Relaxed structures: Cu3Al

In Cu3Al, every Al atom was replaced by Sn or Pt. Each began in the structure of Cu3Al, and the atoms and the lattice relaxed within its symmetry.

Cu3Sn (Fm-3m), unstable to distortion according to a learned potential, relaxed in r2SCAN+SOC (our DFT code):
{"group": "Fm-3m", "cell": {"a": 6.081}, "sites": [["Cu", "4b", 0, 0, 0.5], ["Cu", "8c", 0.25, 0.25, 0.25], ["Sn", "4a", 0, 0, 0]]}

Cu3Pt (Fm-3m), unstable to distortion according to a learned potential, relaxed in r2SCAN (our DFT code):
{"group": "Fm-3m", "cell": {"a": 5.859}, "sites": [["Cu", "4b", 0, 0, 0.5], ["Cu", "8c", 0.25, 0.25, 0.25], ["Pt", "4a", 0, 0, 0]]}

Cu3Pt (Fm-3m), unstable to distortion according to a learned potential, relaxed in r2SCAN+SOC (our DFT code):
{"group": "Fm-3m", "cell": {"a": 5.856}, "sites": [["Cu", "4b", 0, 0, 0.5], ["Cu", "8c", 0.25, 0.25, 0.25], ["Pt", "4a", 0, 0, 0]]}

Cu3Sn (Fm-3m), held on the lattice of Cu3Al, relaxed in r2SCAN (our DFT code):
{"group": "Fm-3m", "cell": {"a": 5.782}, "sites": [["Cu", "4b", 0, 0, 0.5], ["Cu", "8c", 0.25, 0.25, 0.25], ["Sn", "4a", 0, 0, 0]]}

Cu3Sn (Fm-3m), held on the lattice of Cu3Al, relaxed in PBEsol (our DFT code):
{"group": "Fm-3m", "cell": {"a": 5.768}, "sites": [["Cu", "4b", 0, 0, 0.5], ["Cu", "8c", 0.25, 0.25, 0.25], ["Sn", "4a", 0, 0, 0]]}

Cu3Sn (Fm-3m), held on the lattice of Cu3Al, relaxed in PBE (GPAW):
{"group": "Fm-3m", "cell": {"a": 5.864}, "sites": [["Cu", "4b", 0, 0, 0.5], ["Cu", "8c", 0.25, 0.25, 0.25], ["Sn", "4a", 0, 0, 0]]}

Cu3Sn (Fm-3m), held on the lattice of Cu3Al, relaxed in r2SCAN+SOC (our DFT code):
{"group": "Fm-3m", "cell": {"a": 5.782}, "sites": [["Cu", "4b", 0, 0, 0.5], ["Cu", "8c", 0.25, 0.25, 0.25], ["Sn", "4a", 0, 0, 0]]}
